Relaxed structures: Ge2Al2S5

In a sheet of Ge2Al2S5, every Al atom was replaced by Sc or Sb. Each began in the structure of Ge2Al2S5, and the atoms and the in-plane lattice relaxed within its symmetry.

A sheet of Ge2Al2S5, unstable to distortion according to a learned potential, relaxed in PBE (VASP):
9
Lattice="3.6317 0 0 -1.8158 3.1451 0 0 0 24.9889" pbc="T T F"
S 1.816 1.048 6.487
Al 0 0 7.563
S 0 2.097 9.189
Ge 1.816 1.048 10.858
S 0 0 12.494
Ge 0 2.097 14.131
S 1.816 1.048 15.8
Al 0 0 17.426
S 0 2.097 18.502

A sheet of Ge2Sb2S5, held on the lattice of Ge2Al2S5, relaxed in PBE (VASP):
9
Lattice="3.6315 0 0 -1.8158 3.145 0 0 0 24.9889" pbc="T T F"
S 1.816 1.048 5.706
Sb 0 0 7.274
S 0 2.097 9.24
Ge 1.816 1.048 10.848
S 0 0 12.494
Ge 0 2.097 14.141
S 1.816 1.048 15.749
Sb 0 0 17.715
S 0 2.097 19.283
